Magnetic moments of Zr2CrRe2B6 (C2/c)

The starting structure is that of Ce2Re3B6 (C2/c), with the Re on one of its sites replaced by Cr, and Ce replaced by Zr.

VASP relaxed the atoms and the lattice in PBE, with PBE PAW potentials (B, Cr_pv, Zr_sv, Re), a 520 eV cutoff, Gaussian smearing of 0.1 eV and 5×5×4 k-points along the computed cell's own vectors. The spins are collinear and spin–orbit coupling is left out, so no moment has an orbital part. An atom's moment is the part within a sphere round it, so the atoms' moments needn't add up to the cell's.

Computing times, on virtual CPUs of a shared server
Method | k-points | Work | Runs | Total CPU time
PBE (VASP) | 5×5×4 | 1 cell of 22 atoms, relaxed | 3 | 3.1 h
A total includes any relaxation, mostly from another method's geometry, and further runs for band edges, spin states, other properties or references, whose cells and meshes can differ.

The PBE formation energy is against the pure elements, each relaxed by the same method, and has no fitted corrections. In a test on known compounds, such values lay typically 0.05 eV per atom from measured enthalpies, and over 0.18 in one case of ten. It doesn't show whether the crystal is stable against other compounds.

The crystal is monoclinic, C2/c (No. 15), with a = 6.637 Å, b = 10.240 Å, c = 7.175 Å, β = 91.2°. These and the sites are of the conventional cell, and the computed one has 22 atoms.

Element | Site | Position | Spin moment in PBE (μB)
B | 8f | 0.2094, 0.0499, 0.6341 | 0.00
B | 8f | 0.1198, 0.2858, 0.0257 | 0.00
B | 8f | 0.4015, 0.0466, 0.0396 | 0.00
Cr | 4e | 0, 0.4084, 1/4 | 0.00
Zr | 8f | 0.2794, 0.1683, 0.3237 | 0.00
Re | 8f | 0.3979, 0.4061, 0.0848 | 0.00

Property | Method and value
Net spin moment of the 22-atom cell | PBE gives 0.00 μB
Formation energy | PBE gives −0.538 eV/atom
Volume | PBE gives 11.08 Å³ per atom

In PBE the state given has no atom with a moment of 0.1 μB or more, and no gap or one of under 0.1 eV. Its spins started with sizes of 3 μB on Cr. The crystal was first relaxed from a start with parallel spins, and one other pattern of signs was then tried at that geometry. That ended with much the same moments as the first. An order that wasn't tried may lie lower. The relaxation kept the symmetry of the atoms and their starting spins. Any distortions of under 0.02 Å were then averaged out.